Relaxed structures: BAlNP

In BAlNP, one N atom in 7 was replaced by C, O or Si. All runs used one cell of 28 atoms, in which the atoms and the lattice relaxed.

C substituting for N in BAlNP (R3m), 1 in 7, relaxed in PBEsol (VASP):
{"group": "R3", "cell": {"a": 8.352, "c": 16.044}, "sites": [["Al", "3a", 0, 0, 0.2703], ["Al", "9b", 0.0477, 0.2389, 0.9374], ["Al", "9b", 0.1399, 0.7124, 0.2704], ["B", "3a", 0, 0, 0.8005], ["B", "9b", 0.047, 0.2376, 0.47], ["B", "9b", 0.1435, 0.7143, 0.802], ["C", "3a", 0, 0, 0.8993], ["N", "9b", 0.0446, 0.2343, 0.5673], ["N", "9b", 0.1445, 0.7128, 0.8995], ["P", "3a", 0, 0, 0.4204], ["P", "9b", 0.0481, 0.2402, 0.087], ["P", "9b", 0.1416, 0.7148, 0.4195]]}

O substituting for N in BAlNP (R3m), 1 in 7, relaxed in PBEsol (VASP):
{"group": "R3", "cell": {"a": 8.338, "c": 15.942}, "sites": [["Al", "3a", 0, 0, 0.2715], ["Al", "9b", 0.049, 0.2442, 0.9395], ["Al", "9b", 0.1432, 0.7149, 0.2711], ["B", "3a", 0, 0, 0.7927], ["B", "9b", 0.0474, 0.2378, 0.4677], ["B", "9b", 0.1431, 0.7145, 0.8007], ["N", "9b", 0.0488, 0.2392, 0.5673], ["N", "9b", 0.1425, 0.7149, 0.9001], ["O", "3a", 0, 0, 0.9022], ["P", "3a", 0, 0, 0.4207], ["P", "9b", 0.0477, 0.2379, 0.0875], ["P", "9b", 0.1414, 0.7149, 0.4205]]}

Si substituting for N in BAlNP (R3m), 1 in 7, relaxed in PBEsol (VASP):
{"group": "R3", "cell": {"a": 8.496, "c": 16.196}, "sites": [["Al", "3a", 0, 0, 0.1274], ["Al", "9b", 0.0551, 0.2774, 0.8014], ["Al", "9b", 0.131, 0.7039, 0.1275], ["B", "3a", 0, 0, 0.6329], ["B", "9b", 0.0443, 0.2347, 0.3292], ["B", "9b", 0.1441, 0.7142, 0.6583], ["N", "9b", 0.035, 0.2234, 0.4257], ["N", "9b", 0.1469, 0.7075, 0.7551], ["P", "3a", 0, 0, 0.2787], ["P", "9b", 0.0483, 0.2433, 0.9466], ["P", "9b", 0.1365, 0.7173, 0.2753], ["Si", "3a", 0, 0, 0.7537]]}
